Relaxed structures: HfTaSe4

In a sheet of HfTaSe4, every Hf atom was replaced by Zr, Mo or Sn. Each began in the structure of HfTaSe4, and the atoms and the in-plane lattice relaxed within its symmetry.

A sheet of MoTaSe4, unstable to distortion according to a learned potential, relaxed in PBE (VASP):
6
Lattice="5.8769 0 0 0 3.3968 0 0 0 16.2385" pbc="T T F"
Se 1.95 0 6.419
Se 4.923 1.698 6.447
Mo 0 0 8.119
Ta 2.938 1.698 8.119
Se 3.926 0 9.819
Se 0.954 1.698 9.791

A sheet of MoTaSe4, held on the lattice of HfTaSe4, relaxed in PBE (VASP):
6
Lattice="6.2867 0 0 0 3.62 0 0 0 16.2746" pbc="T T F"
Se 2.089 0 6.552
Se 5.259 1.81 6.573
Mo 0 0 8.137
Ta 3.143 1.81 8.137
Se 4.198 0 9.722
Se 1.028 1.81 9.702
